Relaxed structures: Ga3SeS2

Sheets with different numbers of (001) layers were taken from layered Ga3SeS2, stacked as in the bulk. Indices refer to the conventional cell of the ordered crystal (C2/m). On the hexagonal axes of the simpler crystal in which S and Se aren't told apart, (001) is of the type {0001}. Each sheet stands free in vacuum, and its atoms and in-plane lattice relaxed.

Ga3SeS2 (C2/m), relaxed in PBE+D3(BJ) (GPAW):
{"group": "C2/m", "cell": {"a": 19.063, "b": 3.676, "c": 8.071, "beta": 104.98}, "sites": [["Ga", "4i", 0.0158, 0.5, 0.1568], ["Ga", "4i", 0.1506, 0, 0.8471], ["Ga", "4i", 0.1859, 0, 0.1613], ["S", "4i", 0.081, 0.5, 0.71], ["S", "4i", 0.2437, 0, 0.7029], ["Se", "4i", 0.0896, 0, 0.3161]]}

A sheet of Ga3SeS2 (C2/m), 1 layer, relaxed in PBE+D3(BJ) (GPAW):
12
Lattice="3.6765 0 0 -1.8382 9.5298 0 0 0 17.9081" pbc="T T F"
Se 1.838 8.481 6.481
S 0 5.262 6.636
S 1.838 2.151 6.684
Ga 1.838 0.03 7.728
Ga 1.838 6.321 7.697
Ga 0 3.187 7.759
Ga 1.838 6.342 10.149
Ga 0 3.208 10.211
Ga 0 9.5 10.18
S 0 7.379 11.224
S 1.838 4.267 11.272
Se 0 1.049 11.427

A sheet of Ga3SeS2 (C2/m), 2 layers, relaxed in PBE+D3(BJ) (GPAW):
24
Lattice="3.6768 0 0 -1.8384 9.5289 0 0 0 25.7044" pbc="T T F"
Se 1.838 8.478 6.466
S 0 5.263 6.627
S 1.838 2.153 6.676
Ga 1.838 0.028 7.712
Ga 1.838 6.322 7.687
Ga 0 3.189 7.752
Ga 1.838 6.341 10.139
Ga 0 3.207 10.203
Ga 0 9.502 10.161
S 0 7.382 11.208
S 1.838 4.266 11.263
Se 0 1.045 11.406
Se 1.838 6.401 14.299
S 0 3.18 14.442
S 1.838 0.065 14.497
Ga 1.838 4.239 15.501
Ga 0 7.474 15.543
Ga 0 1.105 15.566
Ga 0 1.125 18.017
Ga 1.838 4.258 17.952
Ga 0 7.418 17.993
S 0 5.293 19.029
S 1.838 2.184 19.077
Se 1.838 8.497 19.238

A sheet of Ga3SeS2 (C2/m), 3 layers, relaxed in PBE+D3(BJ) (GPAW):
36
Lattice="3.6772 0 0 -1.8386 9.5294 0 0 0 33.5006" pbc="T T F"
Se 1.839 8.479 6.468
S 0 5.263 6.628
S 1.839 2.153 6.677
Ga 1.839 0.028 7.713
Ga 1.839 6.322 7.689
Ga 0 3.189 7.753
Ga 1.839 6.341 10.14
Ga 0 3.207 10.203
Ga 0 9.502 10.162
S 0 7.382 11.208
S 1.839 4.266 11.263
Se 0 1.045 11.406
Se 1.839 6.399 14.285
S 0 3.182 14.433
S 1.839 0.067 14.489
Ga 1.839 4.24 15.492
Ga 0 7.473 15.528
Ga 0 1.108 15.559
Ga 1.839 4.257 17.942
Ga 0 1.124 18.009
Ga 0 7.421 17.973
S 0 5.297 19.011
S 1.839 2.183 19.067
Se 1.839 8.494 19.215
Se 1.839 4.319 22.094
S 0 1.099 22.238
S 0 7.511 22.293
Ga 1.839 2.157 23.297
Ga 0 5.392 23.339
Ga 1.839 8.553 23.361
Ga 1.839 2.176 25.748
Ga 0 5.336 25.788
Ga 1.839 8.572 25.812
S 0 3.211 26.824
S 1.839 0.101 26.872
Se 1.839 6.415 27.033
